Relaxed structures: LaAlO3

In LaAlO3, a fraction x of the Al atoms was replaced by Ga. Every composition used one cell of 15 atoms with 3 of these sites, and the atoms and the lattice relaxed.

LaGaO3 (Pm-3m), relaxed in PBE (VASP):
{"group": "Pm-3m", "cell": {"a": 3.916}, "sites": [["Ga", "1a", 0, 0, 0], ["La", "1b", 0.5, 0.5, 0.5], ["O", "3d", 0, 0, 0.5]]}
